Computed properties of NbIrSi (Imma)

This crystal was derived from NbNiSi (Pnma) by relaxing it anew from a structure of space group Imma, then replacing Ni by Ir.

We optimised the atoms and lattice with plane-wave r2SCAN in VASP, keeping the symmetry. We then ran RPA@r2SCAN (VASP) on the result. For comparison we relaxed it with the machine-learned potential MACE-MPA-0.

Computing times, on virtual CPUs of a shared Intel Xeon server
Method | k-points | One run
r2SCAN (VASP) | 11×11×11 | not given
r2SCAN (GPAW) | 11×11×11 | 5.3 min on 8 CPUs
RPA@r2SCAN (VASP) | n/a | not given
MACE-MPA-0 | n/a | under 1 s on 1 CPU
PBEsol+DMFT (w2dynamics) | 10×10×10 | not given
One run is the wall time to compute the 6-atom cell from scratch, at fixed geometry with those k-points, plus any analysis of its bands, orbitals and charges, which differs between methods. The RPA's time for a cell covers about twenty starts of its program, on the primitive cell and several k-meshes, which count as one run. DMFT's k-points and times are for primitive cells, which can have fewer atoms, and one run covers its bands and all the iterations of its loop.

A machine-learned potential finds that this structure, once disturbed, distorts and gains at least 13 meV per atom. The RPA's numerical error is about 5 meV per atom in a crystal with a clear gap and 15 in one without, or at times three times that, so it doesn't resolve smaller differences. The density of states is a broadened average over interpolated bands, and can be 20% or more from the value at the Fermi level itself.

Property | r2SCAN | RPA@r2SCAN | MACE-MPA-0
Formation energy (eV/atom) | −0.721 | −0.659 | −0.621
Volume per atom (Å³) | 14.64 | n/a | 14.87
Bulk modulus (GPa) | n/a | n/a | 241
Density of states at E_F (states/eV per atom) | 0.47 | n/a | n/a

It has no band gap in r2SCAN, and the states at the Fermi level are mainly Nb d and Ir d. Dynamical mean-field theory (PBEsol+DMFT in w2dynamics; U = 3 eV and J = 0.48 eV on Nb d) describes the paramagnet at 600 K. Such results depend on U and J. The paramagnet is a Fermi liquid. It has a mass enhancement of 1.1 and no large unscreened d moment.

At 0 K, MACE-MPA-0 finds a vibration that is very soft or unstable.

data_NbIrSi
_symmetry_space_group_name_H-M 'Imma'
_symmetry_Int_Tables_number 74
_cell_length_a 4.925
_cell_length_b 5.239
_cell_length_c 6.811
_cell_angle_alpha 90
_cell_angle_beta 90
_cell_angle_gamma 90
loop_
_atom_site_label
_atom_site_fract_x
_atom_site_fract_y
_atom_site_fract_z
Si1 0.25 0.25 0.75
Ir1 0 0 0.5
Nb1 0 0.25 0.1218